Crystal record: CoVBiO6 (P42nm)

The starting structure is that of SbCrVO6 (P42nm), with Cr replaced by Co, and Sb replaced by Bi.

Method
VASP relaxed the atoms and the lattice in PBE+U, with PBE PAW potentials (O, V_pv, Co, Bi), a 520 eV cutoff, Gaussian smearing of 0.05 eV, U = 3.25 eV on V d, U = 3.32 eV on Co d and 5×5×3 k-points along the computed cell's own vectors. r2SCAN was run once at that geometry, with no U, from the same starting spins. The spins are collinear and spin–orbit coupling is left out, so no moment has an orbital part. An atom's moment is the part within a sphere round it, so the atoms' moments needn't add up to the cell's. In a test, such moments on V to Ni lay typically 0.2 to 0.4 μB from measured ordered moments. In a test, a search of spin orders like the one below ended with antiparallel spins for three in four known antiferromagnets, and with parallel ones for seven in eight ferromagnets.

Computing times, on virtual CPUs of a shared server
Method | k-points | Work | Runs | Total CPU time
PBE+U (VASP) | 5×5×3 | 1 cell of 18 atoms, relaxed | 11 | 1.7 h
r2SCAN (VASP) | 5×5×3 | 1 cell of 18 atoms, fixed geometry | 1 | 18 min
A total includes any relaxation, mostly from another method's geometry, and further runs for band edges, spin states, other properties or references, whose cells and meshes can differ.

The PBE+U formation energy is against the pure elements, each relaxed by the same method but with no U on V or Co. It includes the fitted corrections of Wang et al. (2021) that the Materials Project uses: −0.687 eV for each O, −1.700 eV for each V and −1.638 eV for each Co. In a test on known compounds, such values lay typically 0.05 eV per atom from measured enthalpies, and over 0.18 in one case of ten. It doesn't show whether the crystal is stable against other compounds.

Structure
The crystal is tetragonal, P42nm (No. 102), with a = 4.682 Å, c = 9.523 Å. These and the sites are of the conventional cell, and the computed one has 18 atoms.

Element | Site | Position | Spin moment in PBE+U (μB) | Spin moment in r2SCAN (μB)
O | 4c | 0.2025, 0.2025, 0.3457 | 0.12 | 0.09
O | 4c | 0.2082, 0.2082, 0.9907 | 0.10 | 0.09
O | 4c | 0.1788, 0.1788, 0.6641 | 0.11 | 0.06
V | 2a | 0, 0, 0.4993 | 1.03 | 0.62
Co | 2a | 0, 0, 0.8334 | 3.09 | 2.85
Bi | 2a | 0, 0, 0.1660 | 0.05 | 0.03

Results
Net spin moment of the 18-atom cell: PBE+U gives 10.00 μB, r2SCAN gives 8.18 μB
Formation energy: PBE+U gives −1.654 eV/atom
Volume: PBE+U gives 11.60 Å³ per atom

In PBE+U the state given has parallel spins, and a gap at the computed k-points. Its spins started with sizes of 3 μB on V and 4 μB on Co. The crystal was first relaxed from a start with parallel spins, and two other patterns of signs were then tried at that geometry. The first state is the one given. The nearest other had antiparallel spins that cancel, and lay 148 meV per atom of Co or V above it. An order that wasn't tried may lie lower. The same was done from low starting moments on Co, which ended 3 meV per atom higher, with no moment on Co. The relaxation kept the symmetry of the atoms and their starting spins. Any distortions of under 0.02 Å were then averaged out. r2SCAN reached another spin state than PBE+U did.